Relaxed structures: GeSb4Te7

Biaxial strain was applied to GeSb4Te7 in the (0001) plane. Positive strain is tensile. Indices refer to the conventional cell of the ordered crystal (P-3m1). The atoms and the rest of the lattice relaxed, so that the only stress is the imposed one.

GeSb4Te7 (P-3m1), relaxed in rev-vdW-DF2 (Quantum ESPRESSO):
{"group": "P-3m1", "cell": {"a": 4.31, "c": 23.597}, "sites": [["Ge", "1b", 0, 0, 0.5], ["Sb", "2d", "1/3", "2/3", 0.0842], ["Sb", "2d", "1/3", "2/3", 0.3439], ["Te", "1a", 0, 0, 0], ["Te", "2c", 0, 0, 0.271], ["Te", "2d", "1/3", "2/3", 0.5712], ["Te", "2d", "1/3", "2/3", 0.8426]]}

GeSb4Te7 (P-3m1), -2% biaxial strain in the (0001) plane, relaxed in rev-vdW-DF2 (Quantum ESPRESSO):
{"group": "P-3m1", "cell": {"a": 4.224, "c": 24.123}, "sites": [["Ge", "1b", 0, 0, 0.5], ["Sb", "2d", "1/3", "2/3", 0.0838], ["Sb", "2d", "1/3", "2/3", 0.3447], ["Te", "1a", 0, 0, 0], ["Te", "2c", 0, 0, 0.272], ["Te", "2d", "1/3", "2/3", 0.5707], ["Te", "2d", "1/3", "2/3", 0.8433]]}

GeSb4Te7 (P-3m1), -1% biaxial strain in the (0001) plane, relaxed in rev-vdW-DF2 (Quantum ESPRESSO):
{"group": "P-3m1", "cell": {"a": 4.267, "c": 23.852}, "sites": [["Ge", "1b", 0, 0, 0.5], ["Sb", "2d", "1/3", "2/3", 0.084], ["Sb", "2d", "1/3", "2/3", 0.3443], ["Te", "1a", 0, 0, 0], ["Te", "2c", 0, 0, 0.2715], ["Te", "2d", "1/3", "2/3", 0.571], ["Te", "2d", "1/3", "2/3", 0.8429]]}

GeSb4Te7 (P-3m1), +1% biaxial strain in the (0001) plane, relaxed in rev-vdW-DF2 (Quantum ESPRESSO):
{"group": "P-3m1", "cell": {"a": 4.353, "c": 23.337}, "sites": [["Ge", "1b", 0, 0, 0.5], ["Sb", "2d", "1/3", "2/3", 0.0844], ["Sb", "2d", "1/3", "2/3", 0.3435], ["Te", "1a", 0, 0, 0], ["Te", "2c", 0, 0, 0.2706], ["Te", "2d", "1/3", "2/3", 0.5714], ["Te", "2d", "1/3", "2/3", 0.8424]]}

GeSb4Te7 (P-3m1), +2% biaxial strain in the (0001) plane, relaxed in rev-vdW-DF2 (Quantum ESPRESSO):
{"group": "P-3m1", "cell": {"a": 4.396, "c": 23.091}, "sites": [["Ge", "1b", 0, 0, 0.5], ["Sb", "2d", "1/3", "2/3", 0.0846], ["Sb", "2d", "1/3", "2/3", 0.3431], ["Te", "1a", 0, 0, 0], ["Te", "2c", 0, 0, 0.2702], ["Te", "2d", "1/3", "2/3", 0.5716], ["Te", "2d", "1/3", "2/3", 0.8423]]}

GeSb4Te7 (P-3m1), +2% biaxial strain in the (0001) plane, other dimensions held, relaxed in rev-vdW-DF2 (Quantum ESPRESSO):
{"group": "P-3m1", "cell": {"a": 4.396, "c": 23.605}, "sites": [["Ge", "1b", 0, 0, 0.5], ["Sb", "2d", "1/3", "2/3", 0.0835], ["Sb", "2d", "1/3", "2/3", 0.3447], ["Te", "1a", 0, 0, 0], ["Te", "2c", 0, 0, 0.273], ["Te", "2d", "1/3", "2/3", 0.5709], ["Te", "2d", "1/3", "2/3", 0.8445]]}
